Relaxed structures: HfTi2O6

In HfTi2O6, every Ti atom was replaced by V, Zr, Sn or W. Each began in the structure of HfTi2O6, and the atoms and the lattice relaxed within its symmetry.

HfW2O6 (C2), held on the lattice of HfTi2O6, relaxed in PBEsol (VASP):
{"group": "C2", "cell": {"a": 10.269, "b": 5.724, "c": 6.384, "beta": 90.94}, "sites": [["Hf", "2a", 0, 0.535, 0], ["O", "4c", 0.0719, 0.3248, 0.2075], ["O", "4c", 0.1485, 0.7173, 0.903], ["O", "4c", 0.2409, 0.4613, 0.5234], ["W", "4c", 0.2343, 0.2291, 0.3167]]}
